Relaxed structures: Cr3Si

One point defect at a time was put into Cr3Si: Si vacancy; Cr vacancy; Si-on-Cr antisite. The perfect cell has 32 atoms. Its lattice was held, and the atoms relaxed.

A neutral Si vacancy in Cr3Si (Pm-3n), 32-atom cell, relaxed in PBEsol (VASP):
{"group": "Im-3", "cell": {"a": 8.928}, "sites": [["Cr", "24g", 0, 0.2443, 0.1224], ["Cr", "24g", 0, 0.2498, 0.3745], ["Si", "6b", 0, 0, 0.5], ["Si", "8c", 0.25, 0.25, 0.25]]}

A neutral Cr vacancy in Cr3Si (Pm-3n), 32-atom cell, spin-polarized, relaxed in PBEsol (VASP):
{"group": "I-4m2", "cell": {"a": 8.928, "c": 8.928}, "sites": [["Cr", "2b", 0, 0, 0.5], ["Cr", "2c", 0, 0.5, 0.25], ["Cr", "2d", 0, 0.5, 0.75], ["Cr", "4e", 0, 0, 0.2418], ["Cr", "4f", 0, 0.5, 0.5002], ["Cr", "16j", 0.1246, 0.2509, 0.6266], ["Cr", "16j", 0.1249, 0.2512, 0.1273], ["Si", "8i", 0, 0.2438, 0.8804], ["Si", "8i", 0, 0.2478, 0.3767]]}

A neutral Si-on-Cr antisite in Cr3Si (Pm-3n), 32-atom cell, relaxed in PBEsol (VASP):
{"group": "I-4m2", "cell": {"a": 8.928, "c": 8.928}, "sites": [["Cr", "2b", 0, 0, 0.5], ["Cr", "2c", 0, 0.5, 0.25], ["Cr", "2d", 0, 0.5, 0.75], ["Cr", "4e", 0, 0, 0.2523], ["Cr", "4f", 0, 0.5, 0.001], ["Cr", "16j", 0.1249, 0.2497, 0.6246], ["Cr", "16j", 0.1257, 0.2493, 0.1245], ["Si", "2a", 0, 0, 0], ["Si", "8i", 0, 0.2498, 0.3745], ["Si", "8i", 0, 0.2517, 0.8732]]}
